Relaxed structures: LaAg4Zn

In LaAg4Zn, one La atom in 4 was replaced by Sr, Zr or Sm. All runs used one cell of 24 atoms, in which the atoms and the lattice relaxed.

LaAg4Zn (F-43m), relaxed in PBEsol:
{"group": "F-43m", "cell": {"a": 7.791}, "sites": [["Ag", "16e", 0.1241, 0.1241, 0.3759], ["La", "4a", 0, 0, 0], ["Zn", "4d", 0.25, 0.25, 0.75]]}

Sr substituting for La in LaAg4Zn (F-43m), 1 in 4, relaxed in PBEsol:
{"group": "P-43m", "cell": {"a": 7.803}, "sites": [["Ag", "4e", 0.3759, 0.3759, 0.3759], ["Ag", "12i", 0.1247, 0.1247, 0.3771], ["La", "3c", 0, 0.5, 0.5], ["Sr", "1a", 0, 0, 0], ["Zn", "4e", 0.2549, 0.2549, 0.7451]]}

Sr substituting for La in LaAg4Zn (F-43m), 1 in 4, relaxed in HSE06:
{"group": "P-43m", "cell": {"a": 7.956}, "sites": [["Ag", "4e", 0.3759, 0.3759, 0.3759], ["Ag", "12i", 0.1247, 0.1247, 0.3777], ["La", "3c", 0, 0.5, 0.5], ["Sr", "1a", 0, 0, 0], ["Zn", "4e", 0.2555, 0.2555, 0.7445]]}

Zr substituting for La in LaAg4Zn (F-43m), 1 in 4, relaxed in PBEsol:
{"group": "P-43m", "cell": {"a": 7.732}, "sites": [["Ag", "4e", 0.3755, 0.3755, 0.3755], ["Ag", "12i", 0.1213, 0.1213, 0.3695], ["La", "3c", 0, 0.5, 0.5], ["Zn", "4e", 0.2322, 0.2322, 0.7678], ["Zr", "1a", 0, 0, 0]]}

Zr substituting for La in LaAg4Zn (F-43m), 1 in 4, relaxed in HSE06:
{"group": "P-43m", "cell": {"a": 7.869}, "sites": [["Ag", "4e", 0.3754, 0.3754, 0.3754], ["Ag", "12i", 0.1209, 0.1209, 0.3687], ["La", "3c", 0, 0.5, 0.5], ["Zn", "4e", 0.2328, 0.2328, 0.7672], ["Zr", "1a", 0, 0, 0]]}

Sm substituting for La in LaAg4Zn (F-43m), 1 in 4, spin-polarized, relaxed in PBEsol:
{"group": "P-43m", "cell": {"a": 7.783}, "sites": [["Ag", "4e", 0.3758, 0.3758, 0.3758], ["Ag", "12i", 0.1236, 0.1236, 0.3748], ["La", "3c", 0, 0.5, 0.5], ["Sm", "1a", 0, 0, 0], ["Zn", "4e", 0.2467, 0.2467, 0.7533]]}
